Relaxed structures: Ni3Al

In Ni3Al, one Ni atom in 24 was replaced by Li or Ge. All runs used one cell of 32 atoms, in which the atoms and the lattice relaxed.

Li substituting for Ni in Ni3Al (Pm-3m), 1 in 24, spin-polarized, relaxed in r2SCAN (VASP):
{"group": "P4/mmm", "cell": {"a": 7.088, "c": 7.004}, "sites": [["Al", "4j", 0.2552, 0.2552, 0], ["Al", "4k", 0.2489, 0.2489, 0.5], ["Li", "1a", 0, 0, 0], ["Ni", "1b", 0, 0, 0.5], ["Ni", "1c", 0.5, 0.5, 0], ["Ni", "1d", 0.5, 0.5, 0.5], ["Ni", "2e", 0, 0.5, 0.5], ["Ni", "2f", 0, 0.5, 0], ["Ni", "8s", 0, 0.2503, 0.249], ["Ni", "8t", 0.2502, 0.5, 0.2523]]}

Li substituting for Ni in Ni3Al (Pm-3m), 1 in 24, spin-polarized, relaxed in PBEsol (VASP):
{"group": "P4/mmm", "cell": {"a": 7.065, "c": 7.007}, "sites": [["Al", "4j", 0.2546, 0.2546, 0], ["Al", "4k", 0.2489, 0.2489, 0.5], ["Li", "1a", 0, 0, 0], ["Ni", "1b", 0, 0, 0.5], ["Ni", "1c", 0.5, 0.5, 0], ["Ni", "1d", 0.5, 0.5, 0.5], ["Ni", "2e", 0, 0.5, 0.5], ["Ni", "2f", 0, 0.5, 0], ["Ni", "8s", 0, 0.2502, 0.2486], ["Ni", "8t", 0.2501, 0.5, 0.2519]]}

Ge substituting for Ni in Ni3Al (Pm-3m), 1 in 24, spin-polarized, relaxed in r2SCAN (VASP):
{"group": "P4/mmm", "cell": {"a": 7.151, "c": 6.917}, "sites": [["Al", "4j", 0.2636, 0.2636, 0], ["Al", "4k", 0.2471, 0.2471, 0.5], ["Ge", "1a", 0, 0, 0], ["Ni", "1b", 0, 0, 0.5], ["Ni", "1c", 0.5, 0.5, 0], ["Ni", "1d", 0.5, 0.5, 0.5], ["Ni", "2e", 0, 0.5, 0.5], ["Ni", "2f", 0, 0.5, 0], ["Ni", "8s", 0, 0.2499, 0.2431], ["Ni", "8t", 0.2495, 0.5, 0.2545]]}

Ge substituting for Ni in Ni3Al (Pm-3m), 1 in 24, spin-polarized, relaxed in PBEsol (VASP):
{"group": "P4/mmm", "cell": {"a": 7.147, "c": 6.888}, "sites": [["Al", "4j", 0.2635, 0.2635, 0], ["Al", "4k", 0.2469, 0.2469, 0.5], ["Ge", "1a", 0, 0, 0], ["Ni", "1b", 0, 0, 0.5], ["Ni", "1c", 0.5, 0.5, 0], ["Ni", "1d", 0.5, 0.5, 0.5], ["Ni", "2e", 0, 0.5, 0.5], ["Ni", "2f", 0, 0.5, 0], ["Ni", "8s", 0, 0.2498, 0.2427], ["Ni", "8t", 0.2494, 0.5, 0.2547]]}
